Computed properties of LiAgS (Cmme)

The starting structure is a calculated one from the Open Quantum Materials Database.

HSE06: hybrid DFT (VASP), gave the structure
r2SCAN: meta-GGA DFT (VASP), relaxed for itself

Computing times, on virtual CPUs of a shared Intel Xeon server
Method | k-points | One run
HSE06 (VASP) | 4×4×3 | 4.9 min on 2 CPUs
r2SCAN (VASP) | 6×6×5 | 96 s on 1 CPU
MGGAC (VASP) | 6×6×5 | 1.8 min on 1 CPU
rSCAN (VASP) | 6×6×5 | 95 s on 1 CPU
B1WC (VASP) | 3×3×3 | 97 s on 1 CPU
One run is the wall time to compute the 6-atom cell from scratch, at fixed geometry with those k-points, plus any analysis of its bands, orbitals and charges, which differs between methods. Semilocal runs correct the energies, forces and stresses of HSE06 (VASP) for a coarse k-mesh, and a single run's time leaves them out.

The formation energy's elemental references include the S8 molecule. A mobility here is the drift mobility that phonons alone allow, with no impurities, defects or alloy disorder; a Hall mobility can be 0.6 to 2 times that. It is from the Boltzmann equation at its own method's geometry, with bands fitted to a separate HSE06 run and spin–orbit coupling added. The phonons and couplings are PBEsol's, as the program for them takes no meta-GGA. The phonons are adjusted to match the speeds of sound and zone-centre vibrations of that method, and PBEsol's permittivity is lowered by a rule tuned to measured ones. In tests with r2SCAN the mobility was 0.7 to 1.2 times the highest measured one for the purest crystals (Si, Ge, GaAs and InP). Across 33 crystals this ratio was typically 1.3, as it was with PBEsol, and between 0.8 and 5 in four cases out of five. A change of under about 10% can be numerical. The HSE06 k-mesh is coarse, which can put its gap about 0.05 eV off.

data_LiAgS
_symmetry_space_group_name_H-M 'Cmme'
_symmetry_Int_Tables_number 67
_cell_length_a 6.012
_cell_length_b 6.459
_cell_length_c 5.972
_cell_angle_alpha 90
_cell_angle_beta 90
_cell_angle_gamma 90
loop_
_atom_site_label
_atom_site_fract_x
_atom_site_fract_y
_atom_site_fract_z
Li1 0.25 0 0
S1 0 0.75 0.1882
Ag1 0.25 0.25 0.5

Property | Method and value
Band gap (eV) | HSE06 gives 2.72, r2SCAN gives 2.09
Formation energy (eV/atom) | HSE06 gives −0.809, r2SCAN gives −0.849
Volume per atom (Å³) | HSE06 gives 19.32, r2SCAN gives 18.96
Electron mobility at 300 K (mean over directions), in cm²/(V s) | r2SCAN gives 100

In HSE06 the gap is indirect; the conduction edge is mainly Ag p.

At 0 K, PBEsol in the program Quantum ESPRESSO finds no imaginary vibration at the zone centre.